Relaxed structures: CaSiO3

A uniaxial stress strained CaSiO3 along [001]. Positive strain is tensile. The atoms and the rest of the lattice relaxed, so that the only stress is the imposed one.

CaSiO3 (Pm-3m), relaxed in WC (ABINIT):
{"group": "Pm-3m", "cell": {"a": 3.565}, "sites": [["Ca", "1a", 0, 0, 0], ["O", "3c", 0, 0.5, 0.5], ["Si", "1b", 0.5, 0.5, 0.5]]}

CaSiO3 (Pm-3m), relaxed in PBEsol+D3 (SIESTA):
{"group": "Pm-3m", "cell": {"a": 3.57}, "sites": [["Ca", "1a", 0, 0, 0], ["O", "3c", 0, 0.5, 0.5], ["Si", "1b", 0.5, 0.5, 0.5]]}

CaSiO3 (Pm-3m), -1.5% uniaxial strain along [001], relaxed in HSE06 (VASP):
{"group": "P4/mmm", "cell": {"a": 3.587, "c": 3.516}, "sites": [["Ca", "1a", 0, 0, 0], ["O", "1c", 0.5, 0.5, 0], ["O", "2e", 0, 0.5, 0.5], ["Si", "1d", 0.5, 0.5, 0.5]]}

CaSiO3 (Pm-3m), -1.5% uniaxial strain along [001], relaxed in PBEsol (Quantum ESPRESSO):
{"group": "P4/mmm", "cell": {"a": 3.589, "c": 3.519}, "sites": [["Ca", "1a", 0, 0, 0], ["O", "1c", 0.5, 0.5, 0], ["O", "2e", 0, 0.5, 0.5], ["Si", "1d", 0.5, 0.5, 0.5]]}

CaSiO3 (Pm-3m), -1.5% uniaxial strain along [001], relaxed in r2SCAN (VASP):
{"group": "P4/mmm", "cell": {"a": 3.592, "c": 3.522}, "sites": [["Ca", "1a", 0, 0, 0], ["O", "1c", 0.5, 0.5, 0], ["O", "2e", 0, 0.5, 0.5], ["Si", "1d", 0.5, 0.5, 0.5]]}

CaSiO3 (Pm-3m), -1.5% uniaxial strain along [001], relaxed in WC (ABINIT):
{"group": "P4/mmm", "cell": {"a": 3.582, "c": 3.512}, "sites": [["Ca", "1a", 0, 0, 0], ["O", "1c", 0.5, 0.5, 0], ["O", "2e", 0, 0.5, 0.5], ["Si", "1d", 0.5, 0.5, 0.5]]}

CaSiO3 (Pm-3m), -1.5% uniaxial strain along [001], relaxed in PBEsol+D3 (SIESTA):
{"group": "P4/mmm", "cell": {"a": 3.586, "c": 3.517}, "sites": [["Ca", "1a", 0, 0, 0], ["O", "1c", 0.5, 0.5, 0], ["O", "2e", 0, 0.5, 0.5], ["Si", "1d", 0.5, 0.5, 0.5]]}

CaSiO3 (Pm-3m), -3% uniaxial strain along [001], relaxed in HSE06 (VASP):
{"group": "P4/mmm", "cell": {"a": 3.605, "c": 3.463}, "sites": [["Ca", "1a", 0, 0, 0], ["O", "1c", 0.5, 0.5, 0], ["O", "2e", 0, 0.5, 0.5], ["Si", "1d", 0.5, 0.5, 0.5]]}

CaSiO3 (Pm-3m), -3% uniaxial strain along [001], relaxed in PBEsol (Quantum ESPRESSO):
{"group": "P4/mmm", "cell": {"a": 3.606, "c": 3.465}, "sites": [["Ca", "1a", 0, 0, 0], ["O", "1c", 0.5, 0.5, 0], ["O", "2e", 0, 0.5, 0.5], ["Si", "1d", 0.5, 0.5, 0.5]]}

CaSiO3 (Pm-3m), -3% uniaxial strain along [001], relaxed in r2SCAN (VASP):
{"group": "P4/mmm", "cell": {"a": 3.61, "c": 3.468}, "sites": [["Ca", "1a", 0, 0, 0], ["O", "1c", 0.5, 0.5, 0], ["O", "2e", 0, 0.5, 0.5], ["Si", "1d", 0.5, 0.5, 0.5]]}

CaSiO3 (Pm-3m), -3% uniaxial strain along [001], relaxed in WC (ABINIT):
{"group": "P4/mmm", "cell": {"a": 3.599, "c": 3.458}, "sites": [["Ca", "1a", 0, 0, 0], ["O", "1c", 0.5, 0.5, 0], ["O", "2e", 0, 0.5, 0.5], ["Si", "1d", 0.5, 0.5, 0.5]]}

CaSiO3 (Pm-3m), -3% uniaxial strain along [001], relaxed in PBEsol+D3 (SIESTA):
{"group": "P4/mmm", "cell": {"a": 3.604, "c": 3.463}, "sites": [["Ca", "1a", 0, 0, 0], ["O", "1c", 0.5, 0.5, 0], ["O", "2e", 0, 0.5, 0.5], ["Si", "1d", 0.5, 0.5, 0.5]]}

CaSiO3 (Pm-3m), -4.5% uniaxial strain along [001], relaxed in HSE06 (VASP):
{"group": "P4/mmm", "cell": {"a": 3.623, "c": 3.409}, "sites": [["Ca", "1a", 0, 0, 0], ["O", "1c", 0.5, 0.5, 0], ["O", "2e", 0, 0.5, 0.5], ["Si", "1d", 0.5, 0.5, 0.5]]}

CaSiO3 (Pm-3m), -4.5% uniaxial strain along [001], relaxed in PBEsol (Quantum ESPRESSO):
{"group": "P4/mmm", "cell": {"a": 3.624, "c": 3.411}, "sites": [["Ca", "1a", 0, 0, 0], ["O", "1c", 0.5, 0.5, 0], ["O", "2e", 0, 0.5, 0.5], ["Si", "1d", 0.5, 0.5, 0.5]]}

CaSiO3 (Pm-3m), -4.5% uniaxial strain along [001], relaxed in r2SCAN (VASP):
{"group": "P4/mmm", "cell": {"a": 3.629, "c": 3.414}, "sites": [["Ca", "1a", 0, 0, 0], ["O", "1c", 0.5, 0.5, 0], ["O", "2e", 0, 0.5, 0.5], ["Si", "1d", 0.5, 0.5, 0.5]]}

CaSiO3 (Pm-3m), -4.5% uniaxial strain along [001], relaxed in WC (ABINIT):
{"group": "P4/mmm", "cell": {"a": 3.618, "c": 3.405}, "sites": [["Ca", "1a", 0, 0, 0], ["O", "1c", 0.5, 0.5, 0], ["O", "2e", 0, 0.5, 0.5], ["Si", "1d", 0.5, 0.5, 0.5]]}

CaSiO3 (Pm-3m), -4.5% uniaxial strain along [001], relaxed in PBEsol+D3 (SIESTA):
{"group": "P4/mmm", "cell": {"a": 3.62, "c": 3.41}, "sites": [["Ca", "1a", 0, 0, 0], ["O", "1c", 0.5, 0.5, 0], ["O", "2e", 0, 0.5, 0.5], ["Si", "1d", 0.5, 0.5, 0.5]]}

CaSiO3 (Pm-3m), -4.5% uniaxial strain along [001], other dimensions held, relaxed in HSE06 (VASP):
{"group": "P4/mmm", "cell": {"a": 3.57, "c": 3.409}, "sites": [["Ca", "1a", 0, 0, 0], ["O", "1c", 0.5, 0.5, 0], ["O", "2e", 0, 0.5, 0.5], ["Si", "1d", 0.5, 0.5, 0.5]]}

CaSiO3 (Pm-3m), -4.5% uniaxial strain along [001], other dimensions held, relaxed in PBEsol (Quantum ESPRESSO):
{"group": "P4/mmm", "cell": {"a": 3.572, "c": 3.411}, "sites": [["Ca", "1a", 0, 0, 0], ["O", "1c", 0.5, 0.5, 0], ["O", "2e", 0, 0.5, 0.5], ["Si", "1d", 0.5, 0.5, 0.5]]}

CaSiO3 (Pm-3m), -4.5% uniaxial strain along [001], other dimensions held, relaxed in r2SCAN (VASP):
{"group": "P4/mmm", "cell": {"a": 3.575, "c": 3.414}, "sites": [["Ca", "1a", 0, 0, 0], ["O", "1c", 0.5, 0.5, 0], ["O", "2e", 0, 0.5, 0.5], ["Si", "1d", 0.5, 0.5, 0.5]]}

CaSiO3 (Pm-3m), -4.5% uniaxial strain along [001], other dimensions held, relaxed in WC (ABINIT):
{"group": "P4/mmm", "cell": {"a": 3.565, "c": 3.405}, "sites": [["Ca", "1a", 0, 0, 0], ["O", "1c", 0.5, 0.5, 0], ["O", "2e", 0, 0.5, 0.5], ["Si", "1d", 0.5, 0.5, 0.5]]}

CaSiO3 (Pm-3m), -4.5% uniaxial strain along [001], other dimensions held, relaxed in PBEsol+D3 (SIESTA):
{"group": "P4/mmm", "cell": {"a": 3.57, "c": 3.41}, "sites": [["Ca", "1a", 0, 0, 0], ["O", "1c", 0.5, 0.5, 0], ["O", "2e", 0, 0.5, 0.5], ["Si", "1d", 0.5, 0.5, 0.5]]}
